Relaxed structures from a DFT study of Rh on Al's site in Al2O3 (R-3c)

They can include metastable forms and reference structures, such as a clean host or a free molecule. Learned potentials proposed many of the starting structures, and made any amorphous part.

A periodic cell (Al75O114Rh, charge -4), relaxed in r2SCAN:
190
Lattice="7.1392 9.6176 4.3319 11.8987 -1.3739 -4.3319 -4.7595 10.9915 -4.3319" pbc="T T T"
O 5.313 9.74 -7.688
Rh 7.313 8.975 -7.554
O 8.185 11.165 -7.621
O 8.81 8.032 -6.717
Al 4.876 10.917 -6.28
Al 9.423 10.974 -6.269
Al 7.167 6.987 -6.241
O 8.797 4.14 -5.395
O 6.195 5.484 -5.419
O 11.002 5.467 -5.411
O 3.996 6.744 -5.388
O 11.172 8.336 -5.428
O 1.649 8.355 -5.422
O 3.832 9.603 -5.422
O 1.65 10.885 -5.416
O 11.181 10.89 -5.43
O 4.035 12.466 -5.422
O 8.785 12.53 -5.408
O 6.213 13.745 -5.398
O 10.983 13.761 -5.404
O 8.777 15.015 -5.418
O 6.339 10.949 -5.287
O 8.737 6.499 -5.204
O 6.38 8.234 -5.185
O 8.715 9.846 -5.118
Al 9.374 8.212 -4.927
Al 7.146 4.132 -4.583
Al 11.903 4.108 -4.573
Al 0.008 8.24 -4.582
Al 2.399 12.363 -4.583
Al 7.131 12.356 -4.55
Al 11.888 12.359 -4.583
Al 9.497 16.486 -4.574
Al 4.751 8.231 -4.539
Al 7.129 9.636 -4.233
Al 11.905 1.358 -4.078
Al 4.769 5.492 -4.095
Al 2.386 9.623 -4.103
Al 11.839 9.606 -4.095
Al 4.759 13.742 -4.089
Al 9.499 13.736 -4.097
Al 11.882 17.827 -4.11
Al 9.532 5.466 -3.999
Al -2.385 9.628 -4.004
O 12.629 16.352 -3.353
O 8.012 0.022 -3.261
O 10.249 1.258 -3.259
O 12.625 2.886 -3.257
O 5.674 4.105 -3.256
O 0.783 6.953 -3.263
O -1.342 8.131 -3.3
O 8.075 8.232 -3.257
O 12.813 8.241 -3.261
O 0.752 9.512 -3.251
O 3.115 11.109 -3.252
O 12.621 11.097 -3.259
O -1.562 11.184 -3.307
O 0.953 12.378 -3.256
O 10.425 12.363 -3.251
O -1.58 13.699 -3.256
O 10.208 17.737 -3.266
O 7.861 2.844 -3.241
O 10.441 4.09 -3.224
O 7.85 5.336 -3.187
O 3.111 5.373 -3.25
O 12.627 5.384 -3.246
O 5.444 6.933 -3.169
O 10.277 6.934 -3.205
O 3.291 8.246 -3.246
O 5.465 9.505 -3.208
O 7.821 11.15 -3.184
O 5.651 12.417 -3.191
O 3.111 13.643 -3.246
O 12.616 13.599 -3.246
O 7.852 13.651 -3.243
O 5.477 15.235 -3.242
O 10.194 15.204 -3.233
O 15.005 15.233 -3.228
O 8.037 16.495 -3.249
O 10.318 9.523 -3.147
Al 4.756 2.747 -2.411
Al 9.509 2.703 -2.392
Al 14.281 2.741 -2.412
Al -2.403 6.876 -2.359
Al 2.396 6.864 -2.408
Al 7.144 6.888 -2.425
Al 11.89 6.867 -2.402
Al 0.002 11.015 -2.412
Al 4.769 10.995 -2.412
Al 9.489 10.971 -2.431
Al 14.263 10.997 -2.418
Al 2.379 15.13 -2.396
Al 7.128 15.119 -2.404
Al 11.872 15.085 -2.398
Al 9.535 19.247 -2.419
Al 9.524 8.246 -2.029
Al 4.757 0.004 -1.928
Al 2.387 4.125 -1.938
Al 7.139 4.125 -1.921
Al 11.894 4.112 -1.921
Al 0.005 8.221 -1.95
Al 4.768 8.257 -1.921
Al 14.244 8.251 -1.947
Al 16.66 12.344 -1.925
Al 2.378 12.375 -1.931
Al 7.129 12.366 -1.916
Al 11.885 12.35 -1.935
Al -0.003 16.506 -1.92
Al 4.754 16.507 -1.917
Al 9.512 16.485 -1.932
O 4.057 1.516 -1.103
O 1.468 2.779 -1.128
O 6.231 2.754 -1.08
O -0.726 4.003 -1.083
O 4.046 4.03 -1.103
O 8.789 4.005 -1.07
O 1.657 5.605 -1.086
O 6.411 5.603 -1.066
O 11.169 5.589 -1.065
O 15.853 5.605 -1.136
O 3.824 6.879 -1.08
O 8.596 6.873 -1.084
O 13.338 6.871 -1.093
O 1.644 8.128 -1.094
O 6.408 8.137 -1.071
O 11.167 8.118 -1.073
O 15.866 8.137 -1.146
O 4.007 9.735 -1.081
O 8.781 9.727 -1.082
O 13.52 9.734 -1.102
O 1.454 10.996 -1.095
O 6.195 11.003 -1.066
O 10.973 11.012 -1.064
O 15.719 10.973 -1.101
O 4.015 12.263 -1.075
O 8.784 12.268 -1.074
O 13.54 12.251 -1.085
O 11.155 13.836 -1.087
O 1.649 13.861 -1.087
O 6.403 13.856 -1.068
O 3.839 15.122 -1.081
O 8.589 15.112 -1.085
O 1.658 16.387 -1.092
O 6.42 16.366 -1.101
O 4.045 17.98 -1.086
O 6.24 19.235 -1.087
Al 2.356 9.624 -0.254
Al 11.878 9.616 -0.251
Al 16.62 9.59 -0.257
Al 2.39 1.407 -0.236
Al 4.759 5.505 -0.241
Al 9.512 5.506 -0.239
Al 7.137 9.627 -0.224
Al 4.748 13.75 -0.232
Al 9.51 13.739 -0.243
Al 2.333 17.95 -0.201
Al 4.78 2.759 0.24
Al 2.368 6.865 0.233
Al 7.136 6.88 0.232
Al 11.885 6.881 0.237
Al 4.748 10.995 0.234
Al 9.51 10.985 0.227
Al 14.266 10.994 0.236
Al 7.131 15.119 0.245
Al 2.368 15.154 0.25
O 5.462 6.755 1.048
O 3.079 8.36 1.048
O 5.499 4.246 1.081
O 3.294 5.497 1.072
O 8.059 5.505 1.081
O 10.244 6.767 1.085
O 7.863 8.355 1.085
O 12.632 8.357 1.081
O 5.66 9.632 1.057
O 10.462 9.614 1.056
O 3.087 10.892 1.063
O 7.854 10.893 1.056
O 12.624 10.885 1.078
O 5.48 12.48 1.084
O 10.245 12.477 1.076
O 3.287 13.744 1.071
O 8.054 13.746 1.074
O 5.481 14.996 1.091
Al 4.719 8.258 1.883
Al 9.519 8.262 1.95
Al 7.148 12.356 1.928
Al 7.149 9.589 2.482
O 6.101 8.193 3.1
O 8.885 9.604 3.102
O 6.397 11.112 3.229

A periodic cell (Al75O114Rh, charge -4), relaxed in r2SCAN:
190
Lattice="7.1392 9.6176 4.3319 11.8987 -1.3739 -4.3319 -4.7595 10.9915 -4.3319" pbc="T T T"
O 7.999 7.877 -7.613
O 5.014 9.646 -7.546
O 8.51 11.341 -7.53
Rh 6.972 10.114 -7.435
Al 7.136 7.023 -6.251
Al 9.517 10.901 -6.16
Al 4.835 10.978 -6.244
O 8.791 4.22 -5.413
O 6.217 5.516 -5.425
O 10.983 5.482 -5.412
O 8.804 6.741 -5.403
O 4.013 6.762 -5.408
O 1.642 8.347 -5.418
O 11.197 8.338 -5.395
O 3.796 9.632 -5.378
O 1.631 10.881 -5.405
O 11.205 10.874 -5.4
O 4.024 12.489 -5.408
O 8.834 12.492 -5.364
O 6.216 13.753 -5.402
O 11.002 13.755 -5.398
O 8.791 14.997 -5.419
O 6.371 8.287 -5.28
O 8.712 9.622 -5.249
O 6.317 10.969 -5.214
Al 11.892 4.092 -4.574
Al 7.132 4.153 -4.594
Al 0.008 8.239 -4.573
Al 2.4 12.349 -4.584
Al 11.901 12.367 -4.576
Al 9.493 16.47 -4.578
Al 9.534 8.228 -4.535
Al 4.754 8.256 -4.548
Al 7.153 12.379 -4.533
Al 7.144 9.619 -4.247
Al 4.757 5.514 -4.096
Al 9.518 5.497 -4.104
Al -2.348 9.626 -4.06
Al 2.386 9.615 -4.097
Al 11.905 9.612 -4.083
Al 4.766 13.731 -4.091
Al 9.529 13.735 -4.094
Al 11.844 17.789 -4.105
Al 11.846 1.305 -3.989
O 7.923 0.07 -3.258
O 10.07 1.38 -3.301
O 7.821 2.907 -3.254
O 5.669 4.137 -3.26
O 3.102 5.387 -3.257
O 7.859 5.401 -3.26
O 12.628 5.384 -3.25
O 12.821 8.231 -3.255
O 3.121 11.108 -3.254
O 12.636 11.104 -3.255
O 0.966 12.363 -3.255
O 3.114 13.638 -3.255
O 12.622 13.617 -3.252
O -1.421 13.741 -3.263
O 15.01 15.108 -3.27
O 5.491 15.226 -3.258
O 8.033 16.466 -3.257
O 10.169 17.701 -3.263
O 12.614 2.874 -3.241
O 10.429 4.142 -3.238
O 0.743 6.967 -3.249
O 5.458 6.954 -3.202
O 10.262 6.969 -3.25
O -1.416 8.22 -3.249
O 3.287 8.232 -3.249
O 8.082 8.242 -3.229
O 0.754 9.495 -3.237
O 5.479 9.489 -3.223
O 10.304 9.494 -3.189
O -1.568 11.085 -3.231
O 7.87 11.118 -3.223
O 5.672 12.419 -3.184
O 10.453 12.356 -3.247
O 7.876 13.645 -3.246
O 10.247 15.209 -3.239
O 12.815 16.467 -3.247
Al 14.3 2.688 -2.429
Al 4.755 2.76 -2.421
Al 9.468 2.785 -2.399
Al -2.413 6.874 -2.42
Al 2.388 6.867 -2.402
Al 7.137 6.903 -2.414
Al 11.893 6.862 -2.404
Al 0.036 10.988 -2.4
Al 4.786 10.982 -2.412
Al 9.504 10.976 -2.406
Al 14.278 10.984 -2.413
Al 2.405 15.126 -2.409
Al 7.135 15.101 -2.402
Al 11.919 15.117 -2.396
Al 9.543 19.25 -2.422
Al 4.755 -0.015 -1.935
Al 2.365 4.109 -1.934
Al 7.13 4.15 -1.947
Al 11.903 4.109 -1.933
Al -0.003 8.227 -1.926
Al 14.272 8.233 -1.946
Al 4.782 8.258 -1.914
Al 9.499 8.256 -1.909
Al 7.142 12.341 -1.908
Al 16.668 12.349 -1.93
Al 2.398 12.362 -1.94
Al 11.886 12.366 -1.933
Al 0.006 16.497 -1.934
Al 4.775 16.495 -1.947
Al 9.512 16.487 -1.932
O 4.086 1.502 -1.104
O 1.46 2.732 -1.124
O 6.246 2.759 -1.091
O -0.732 4.018 -1.089
O 4.055 4.037 -1.124
O 8.782 4.023 -1.091
O 1.654 5.599 -1.08
O 6.414 5.606 -1.085
O 11.173 5.598 -1.089
O 15.902 5.583 -1.082
O 8.613 6.839 -1.114
O 3.831 6.877 -1.079
O 13.341 6.862 -1.09
O 1.645 8.12 -1.084
O 6.422 8.12 -1.085
O 11.166 8.12 -1.076
O 15.893 8.113 -1.136
O 3.992 9.734 -1.124
O 8.8 9.739 -1.078
O 13.516 9.727 -1.117
O 1.469 10.987 -1.088
O 6.207 10.993 -1.081
O 10.983 11.001 -1.078
O 15.678 11.004 -1.108
O 4.018 12.258 -1.09
O 8.815 12.285 -1.113
O 13.527 12.275 -1.09
O 1.654 13.841 -1.091
O 6.423 13.861 -1.084
O 11.17 13.857 -1.087
O 3.852 15.098 -1.114
O 8.598 15.12 -1.085
O 1.659 16.357 -1.091
O 6.416 16.371 -1.085
O 4.049 17.953 -1.133
O 6.245 19.219 -1.081
Al 4.765 13.736 -0.25
Al 2.503 1.462 -0.203
Al 4.763 5.512 -0.246
Al 9.523 5.5 -0.248
Al 2.387 9.605 -0.25
Al 11.889 9.615 -0.244
Al 16.587 9.614 -0.212
Al 9.516 13.745 -0.243
Al 2.433 17.797 -0.206
Al 7.139 9.619 -0.067
Al 4.868 2.786 0.224
Al 2.378 6.86 0.245
Al 7.148 6.879 0.225
Al 11.894 6.87 0.243
Al 4.76 10.991 0.226
Al 9.512 10.996 0.229
Al 14.243 11.033 0.226
Al 2.373 15.074 0.232
Al 7.135 15.11 0.245
O 7.914 8.296 1.003
O 5.591 9.587 0.955
O 7.901 10.949 0.994
O 5.471 12.522 1.022
O 5.546 4.269 1.065
O 3.305 5.492 1.08
O 8.074 5.487 1.062
O 5.483 6.756 1.074
O 10.26 6.756 1.073
O 3.095 8.341 1.069
O 12.627 8.352 1.079
O 10.452 9.617 1.077
O 3.09 10.88 1.06
O 12.604 10.899 1.065
O 10.258 12.49 1.066
O 3.291 13.723 1.067
O 8.059 13.748 1.074
O 5.484 15.013 1.076
Al 4.806 8.294 1.887
Al 9.457 8.262 1.908
Al 7.135 12.31 1.892
O 6.187 11.176 2.99
O 6.188 8.155 3.237
O 8.91 9.522 3.25
Al 7.119 9.699 3.361

A periodic cell (Al31O48Rh, charge +3, net moment 3 μB), relaxed in HSE06:
80
Lattice="-4.7595 -8.2436 0 -9.5189 0 0 -4.7595 -2.7479 -8.6638" pbc="T T T"
Al -9.573 -8.184 -8.478
Al -7.161 -4.201 -8.478
Al -11.819 -4.106 -8.475
Al -14.275 -8.244 -8.432
O -13.334 -9.63 -7.593
O -8.663 -9.624 -7.571
O -15.944 -8.365 -7.595
O -11.182 -8.378 -7.576
O -8.802 -6.765 -7.594
O -13.548 -6.737 -7.594
O -10.971 -5.483 -7.594
O -6.187 -5.498 -7.578
O -13.516 -4.177 -7.566
O -8.776 -4.243 -7.594
O -6.366 -2.69 -7.576
O -11.18 -2.611 -7.578
Al -7.167 -6.871 -6.746
Al -11.882 -6.844 -6.745
Al -9.5 -2.775 -6.746
Rh -4.757 -2.75 -6.646
Al -9.517 -5.498 -6.259
Al -16.537 -9.574 -6.242
Al -11.991 -9.54 -6.239
Al -14.296 -5.617 -6.241
O -14.953 -9.733 -5.407
O -10.301 -9.732 -5.389
O -7.885 -8.164 -5.449
O -12.649 -8.092 -5.407
O -15.223 -6.913 -5.408
O -10.448 -6.868 -5.422
O -12.639 -5.581 -5.445
O -7.864 -5.621 -5.422
O -5.46 -4.059 -5.394
O -10.238 -4.005 -5.423
O -8.024 -2.753 -5.45
O -12.788 -2.702 -5.4
Al -9.498 -8.193 -4.552
Al -11.861 -4.164 -4.552
Al -7.19 -4.134 -4.552
Al -14.276 -8.244 -4.534
Al -11.9 -6.882 -4.084
Al -7.125 -6.868 -4.084
Al -9.526 -2.741 -4.083
Al -4.762 -2.749 -3.922
O -10.965 -8.252 -3.261
O -8.774 -6.984 -3.254
O -11.176 -5.396 -3.254
O -6.409 -5.374 -3.262
O -8.6 -4.11 -3.255
O -11.178 -2.866 -3.262
O -6.213 -8.247 -3.24
O -13.55 -6.982 -3.238
O -3.831 -4.135 -3.248
O -6.423 -2.861 -3.243
O -8.787 -1.26 -3.239
O -4.018 -1.255 -3.247
Al -9.516 -5.497 -2.431
Al -4.765 -5.508 -2.425
Al -7.144 -1.364 -2.423
Al -2.362 -1.377 -2.424
Al -14.277 -8.245 -1.915
Al -9.498 -8.245 -1.924
Al -11.905 -4.14 -1.923
Al -7.148 -4.106 -1.923
O -7.842 -8.366 -1.07
O -12.625 -8.336 -1.052
O -10.211 -6.763 -1.097
O -5.506 -6.769 -1.055
O -12.838 -5.514 -1.07
O -8.074 -5.467 -1.096
O -10.264 -4.264 -1.096
O -5.495 -4.228 -1.1
O -3.109 -2.65 -1.1
O -7.872 -2.613 -1.069
O -10.422 -1.387 -1.056
O -5.67 -1.371 -1.099
Al -11.831 -6.853 -0.309
Al -7.183 -6.825 -0.306
Al -9.535 -2.812 -0.306
Al -4.758 -2.749 -0.246

A periodic cell (Al31O48Rh, charge +2, net moment 2 μB), relaxed in HSE06:
80
Lattice="-4.7595 -8.2436 0 -9.5189 0 0 -4.7595 -2.7479 -8.6638" pbc="T T T"
Al -9.556 -8.201 -8.457
Al -7.159 -4.184 -8.46
Al -11.846 -4.111 -8.464
Al -14.271 -8.246 -8.432
O -13.341 -9.63 -7.589
O -8.622 -9.587 -7.588
O -15.93 -8.356 -7.591
O -11.177 -8.375 -7.571
O -8.798 -6.757 -7.59
O -13.542 -6.749 -7.591
O -10.975 -5.487 -7.59
O -6.194 -5.5 -7.579
O -13.529 -4.223 -7.579
O -8.785 -4.242 -7.589
O -6.401 -2.679 -7.607
O -11.177 -2.621 -7.577
Al -11.883 -6.855 -6.744
Al -7.155 -6.866 -6.746
Al -9.508 -2.77 -6.745
Rh -4.755 -2.743 -6.671
Al -16.568 -9.578 -6.261
Al -11.971 -9.562 -6.251
Al -14.278 -5.585 -6.254
Al -9.518 -5.497 -6.26
O -14.974 -9.731 -5.413
O -10.284 -9.729 -5.385
O -7.875 -8.152 -5.437
O -12.641 -8.107 -5.411
O -15.212 -6.895 -5.412
O -10.444 -6.868 -5.42
O -12.631 -5.595 -5.428
O -7.864 -5.616 -5.421
O -10.244 -4.007 -5.421
O -5.475 -4.05 -5.394
O -12.796 -2.712 -5.405
O -8.039 -2.748 -5.435
Al -9.498 -8.198 -4.555
Al -7.186 -4.13 -4.556
Al -14.276 -8.244 -4.548
Al -11.868 -4.161 -4.549
Al -11.9 -6.879 -4.087
Al -7.125 -6.867 -4.087
Al -9.524 -2.741 -4.088
Al -4.767 -2.748 -3.945
O -10.965 -8.252 -3.261
O -8.776 -6.983 -3.254
O -6.406 -5.372 -3.261
O -8.601 -4.115 -3.254
O -11.178 -2.863 -3.261
O -6.213 -8.245 -3.246
O -13.548 -6.983 -3.244
O -11.172 -5.394 -3.25
O -3.834 -4.132 -3.247
O -6.423 -2.86 -3.242
O -8.79 -1.26 -3.245
O -4.018 -1.257 -3.249
Al -9.515 -5.498 -2.421
Al -4.763 -5.51 -2.413
Al -7.147 -1.364 -2.415
Al -2.364 -1.373 -2.415
Al -14.277 -8.243 -1.918
Al -9.507 -8.244 -1.921
Al -11.9 -4.135 -1.92
Al -7.145 -4.115 -1.921
O -7.854 -8.365 -1.078
O -12.624 -8.346 -1.069
O -10.226 -6.762 -1.091
O -5.494 -6.76 -1.075
O -12.828 -5.506 -1.075
O -8.065 -5.485 -1.091
O -10.253 -4.254 -1.093
O -5.493 -4.23 -1.092
O -7.87 -2.625 -1.077
O -3.109 -2.648 -1.093
O -10.431 -1.384 -1.072
O -5.673 -1.374 -1.094
Al -11.858 -6.863 -0.284
Al -7.154 -6.85 -0.284
Al -9.529 -2.787 -0.289
Al -4.76 -2.75 -0.243

A periodic cell (Al31O48Rh, charge +1, net moment 1 μB), relaxed in HSE06:
80
Lattice="-4.7595 -8.2436 0 -9.5189 0 0 -4.7595 -2.7479 -8.6638" pbc="T T T"
Al -7.153 -4.163 -8.451
Al -14.277 -8.247 -8.433
Al -9.536 -8.217 -8.447
Al -11.861 -4.121 -8.449
O -13.358 -9.623 -7.589
O -8.573 -9.562 -7.611
O -11.171 -8.37 -7.579
O -15.923 -8.349 -7.59
O -13.542 -6.768 -7.591
O -8.79 -6.754 -7.591
O -10.969 -5.5 -7.592
O -6.203 -5.498 -7.581
O -13.504 -4.284 -7.606
O -8.79 -4.24 -7.591
O -6.458 -2.66 -7.606
O -11.175 -2.629 -7.582
Al -11.887 -6.867 -6.748
Al -7.146 -6.867 -6.747
Al -9.518 -2.762 -6.748
Rh -4.761 -2.753 -6.684
Al -16.609 -9.585 -6.273
Al -11.949 -9.589 -6.265
Al -14.272 -5.556 -6.272
Al -9.517 -5.498 -6.265
O -14.993 -9.732 -5.418
O -10.285 -9.712 -5.382
O -12.636 -8.123 -5.416
O -7.868 -8.139 -5.425
O -15.204 -6.884 -5.418
O -10.441 -6.87 -5.422
O -12.628 -5.609 -5.425
O -7.866 -5.613 -5.422
O -5.482 -4.056 -5.385
O -10.246 -4.012 -5.423
O -12.791 -2.727 -5.392
O -8.054 -2.75 -5.428
Al -14.278 -8.246 -4.564
Al -9.502 -8.211 -4.563
Al -11.877 -4.156 -4.562
Al -7.177 -4.129 -4.561
Al -11.9 -6.88 -4.094
Al -7.129 -6.87 -4.095
Al -9.525 -2.745 -4.096
Al -4.763 -2.749 -3.989
O -10.97 -8.25 -3.258
O -6.214 -8.246 -3.252
O -13.548 -6.985 -3.251
O -8.782 -6.981 -3.256
O -11.171 -5.392 -3.256
O -6.409 -5.379 -3.258
O -8.601 -4.121 -3.257
O -11.176 -2.864 -3.26
O -8.791 -1.263 -3.254
O -3.834 -4.13 -3.249
O -6.418 -2.863 -3.246
O -4.024 -1.259 -3.248
Al -9.518 -5.499 -2.418
Al -4.759 -5.509 -2.413
Al -7.147 -1.371 -2.413
Al -2.368 -1.373 -2.413
Al -14.277 -8.246 -1.924
Al -9.515 -8.244 -1.925
Al -11.897 -4.128 -1.926
Al -7.141 -4.122 -1.925
O -12.624 -8.358 -1.084
O -7.864 -8.362 -1.089
O -10.241 -6.761 -1.093
O -5.491 -6.763 -1.082
O -12.822 -5.498 -1.093
O -8.064 -5.494 -1.094
O -10.248 -4.243 -1.094
O -5.489 -4.236 -1.091
O -7.865 -2.639 -1.092
O -3.11 -2.644 -1.093
O -10.438 -1.381 -1.084
O -5.676 -1.377 -1.092
Al -11.885 -6.868 -0.271
Al -7.15 -6.861 -0.271
Al -9.519 -2.767 -0.271
Al -4.759 -2.752 -0.244

A periodic cell (Al31O48Rh), relaxed in HSE06:
80
Lattice="-4.7595 -8.2436 0 -9.5189 0 0 -4.7595 -2.7479 -8.6638" pbc="T T T"
Al -14.276 -8.245 -8.427
Al -9.524 -8.229 -8.435
Al -11.879 -4.124 -8.435
Al -7.147 -4.137 -8.435
O -13.374 -9.613 -7.585
O -8.538 -9.531 -7.617
O -11.167 -8.359 -7.581
O -15.911 -8.34 -7.585
O -13.543 -6.779 -7.585
O -8.785 -6.749 -7.587
O -10.968 -5.504 -7.588
O -6.211 -5.495 -7.582
O -13.501 -4.327 -7.616
O -8.797 -4.236 -7.587
O -11.171 -2.634 -7.582
O -6.51 -2.632 -7.617
Al -11.892 -6.873 -6.744
Al -7.137 -6.866 -6.744
Al -9.52 -2.751 -6.744
Rh -4.754 -2.749 -6.667
Al -16.639 -9.6 -6.275
Al -11.922 -9.614 -6.275
Al -14.268 -5.521 -6.274
Al -9.517 -5.497 -6.264
O -14.999 -9.73 -5.417
O -10.297 -9.692 -5.359
O -12.63 -8.13 -5.416
O -7.865 -8.132 -5.416
O -15.199 -6.877 -5.416
O -10.44 -6.867 -5.416
O -12.623 -5.612 -5.415
O -7.869 -5.613 -5.417
O -5.495 -4.075 -5.359
O -10.242 -4.015 -5.417
O -8.061 -2.751 -5.415
O -12.759 -2.725 -5.358
Al -14.276 -8.245 -4.572
Al -9.508 -8.219 -4.562
Al -11.878 -4.144 -4.561
Al -7.164 -4.129 -4.561
Al -11.9 -6.877 -4.095
Al -7.131 -6.871 -4.095
Al -9.52 -2.743 -4.095
Al -4.757 -2.749 -4.046
O -6.213 -8.244 -3.251
O -13.547 -6.983 -3.25
O -8.787 -6.978 -3.255
O -11.165 -5.387 -3.255
O -8.598 -4.124 -3.255
O -8.789 -1.261 -3.251
O -10.975 -8.241 -3.244
O -6.411 -5.388 -3.244
O -3.83 -4.124 -3.243
O -11.162 -2.861 -3.243
O -6.41 -2.865 -3.242
O -4.03 -1.258 -3.243
Al -9.517 -5.497 -2.41
Al -4.753 -5.501 -2.409
Al -7.142 -1.377 -2.409
Al -2.376 -1.37 -2.409
Al -14.276 -8.245 -1.919
Al -9.522 -8.245 -1.925
Al -11.894 -4.119 -1.925
Al -7.135 -4.128 -1.925
O -12.625 -8.361 -1.083
O -7.876 -8.357 -1.101
O -10.247 -6.758 -1.091
O -5.484 -6.759 -1.084
O -12.813 -5.489 -1.101
O -8.061 -5.5 -1.09
O -10.242 -4.237 -1.09
O -5.484 -4.235 -1.086
O -7.861 -2.647 -1.102
O -3.108 -2.638 -1.086
O -10.442 -1.374 -1.083
O -5.68 -1.378 -1.085
Al -11.896 -6.864 -0.255
Al -7.143 -6.875 -0.255
Al -9.51 -2.754 -0.255
Al -4.757 -2.75 -0.24

A periodic cell (Al31O48Rh, charge -1, net moment 1 μB), relaxed in HSE06:
80
Lattice="-4.7595 -8.2436 0 -9.5189 0 0 -4.7595 -2.7479 -8.6638" pbc="T T T"
Al -14.29 -8.236 -8.425
Al -9.528 -8.241 -8.435
Al -11.879 -4.128 -8.439
Al -7.163 -4.13 -8.436
O -6.671 -2.612 -7.662
O -13.426 -9.582 -7.582
O -8.505 -9.501 -7.643
O -11.173 -8.355 -7.59
O -15.908 -8.334 -7.586
O -13.545 -6.788 -7.586
O -8.787 -6.75 -7.591
O -10.971 -5.514 -7.593
O -6.218 -5.494 -7.587
O -13.477 -4.375 -7.648
O -8.82 -4.243 -7.592
O -11.174 -2.643 -7.577
Al -11.9 -6.88 -6.747
Al -7.133 -6.875 -6.748
Rh -4.749 -2.759 -6.72
Al -9.519 -2.74 -6.745
Al -16.67 -9.635 -6.254
Al -11.898 -9.635 -6.295
Al -14.265 -5.498 -6.28
Al -9.517 -5.497 -6.269
O -14.993 -9.731 -5.413
O -10.3 -9.672 -5.354
O -12.626 -8.135 -5.42
O -7.866 -8.127 -5.419
O -15.195 -6.877 -5.421
O -10.439 -6.865 -5.42
O -12.616 -5.611 -5.414
O -7.867 -5.613 -5.422
O -10.229 -4.021 -5.41
O -8.062 -2.752 -5.414
O -5.493 -4.103 -5.341
O -12.654 -2.693 -5.215
Al -14.273 -8.248 -4.583
Al -9.513 -8.228 -4.571
Al -7.147 -4.128 -4.57
Al -11.861 -4.143 -4.545
Al -11.901 -6.878 -4.103
Al -7.132 -6.874 -4.104
Al -4.724 -2.752 -4.12
Al -9.513 -2.744 -4.095
O -6.212 -8.249 -3.259
O -13.548 -6.985 -3.254
O -8.792 -6.973 -3.269
O -11.159 -5.393 -3.257
O -8.591 -4.131 -3.261
O -6.395 -2.871 -3.256
O -8.784 -1.26 -3.253
O -10.985 -8.235 -3.24
O -6.413 -5.401 -3.237
O -3.823 -4.128 -3.232
O -11.118 -2.871 -3.186
O -4.045 -1.254 -3.242
Al -9.514 -5.5 -2.411
Al -4.748 -5.499 -2.411
Al -7.137 -1.39 -2.419
Al -2.385 -1.371 -2.417
Al -14.277 -8.246 -1.917
Al -9.536 -8.249 -1.943
Al -11.893 -4.114 -1.924
Al -7.129 -4.134 -1.941
O -12.624 -8.363 -1.086
O -7.899 -8.358 -1.145
O -10.254 -6.76 -1.1
O -5.49 -6.762 -1.087
O -12.81 -5.486 -1.115
O -8.066 -5.501 -1.1
O -10.241 -4.241 -1.085
O -5.486 -4.239 -1.088
O -7.86 -2.658 -1.127
O -3.115 -2.637 -1.082
O -10.447 -1.366 -1.078
O -5.686 -1.383 -1.089
Al -7.176 -6.888 -0.264
Al -9.505 -2.752 -0.258
Al -11.897 -6.857 -0.248
Al -4.763 -2.755 -0.241

A periodic cell (Al31O48Rh, charge -2, net moment 2 μB), relaxed in HSE06:
80
Lattice="-4.7595 -8.2436 0 -9.5189 0 0 -4.7595 -2.7479 -8.6638" pbc="T T T"
Al -14.276 -8.245 -8.419
Al -9.52 -8.229 -8.429
Al -11.881 -4.127 -8.429
Al -7.148 -4.134 -8.429
O -8.429 -9.381 -7.665
O -13.424 -4.497 -7.665
O -6.696 -2.612 -7.665
O -13.422 -9.587 -7.579
O -11.166 -8.352 -7.582
O -15.865 -8.313 -7.58
O -13.541 -6.834 -7.58
O -8.776 -6.73 -7.589
O -10.956 -5.52 -7.589
O -6.217 -5.498 -7.582
O -8.816 -4.237 -7.589
O -11.166 -2.638 -7.582
Rh -4.757 -2.748 -6.824
Al -11.913 -6.88 -6.743
Al -7.12 -6.881 -6.743
Al -9.516 -2.73 -6.743
Al -16.702 -9.639 -6.271
Al -11.856 -9.648 -6.271
Al -9.517 -5.497 -6.267
Al -14.271 -5.447 -6.271
O -15.002 -9.73 -5.411
O -12.629 -8.133 -5.411
O -7.867 -8.123 -5.407
O -15.198 -6.875 -5.411
O -10.439 -6.859 -5.412
O -12.615 -5.615 -5.407
O -7.875 -5.616 -5.412
O -10.236 -4.018 -5.412
O -8.068 -2.756 -5.407
O -10.363 -9.628 -5.241
O -5.517 -4.166 -5.242
O -12.67 -2.7 -5.242
Al -14.276 -8.245 -4.587
Al -9.519 -8.224 -4.553
Al -11.877 -4.133 -4.553
Al -7.154 -4.136 -4.553
Al -4.757 -2.749 -4.196
Al -11.904 -6.875 -4.099
Al -7.13 -6.876 -4.099
Al -9.516 -2.741 -4.099
O -6.211 -8.25 -3.251
O -13.553 -6.982 -3.25
O -8.794 -6.97 -3.263
O -11.154 -5.384 -3.263
O -8.601 -4.135 -3.263
O -8.786 -1.257 -3.251
O -10.997 -8.205 -3.193
O -6.432 -5.424 -3.193
O -3.819 -4.112 -3.237
O -11.12 -2.861 -3.192
O -6.405 -2.879 -3.237
O -4.046 -1.255 -3.237
Al -9.516 -5.497 -2.407
Al -4.742 -5.487 -2.417
Al -7.135 -1.394 -2.417
Al -2.394 -1.367 -2.417
Al -9.537 -8.251 -1.939
Al -14.276 -8.245 -1.902
Al -11.892 -4.102 -1.939
Al -7.121 -4.138 -1.939
O -12.625 -8.362 -1.075
O -7.898 -8.353 -1.149
O -10.247 -6.754 -1.095
O -5.484 -6.758 -1.075
O -12.799 -5.471 -1.149
O -8.064 -5.502 -1.095
O -10.238 -4.239 -1.095
O -5.478 -4.236 -1.079
O -7.854 -2.668 -1.15
O -3.11 -2.632 -1.079
O -10.442 -1.374 -1.075
O -5.683 -1.382 -1.079
Al -7.174 -6.887 -0.252
Al -11.891 -6.831 -0.252
Al -9.485 -2.774 -0.252
Al -4.757 -2.749 -0.234
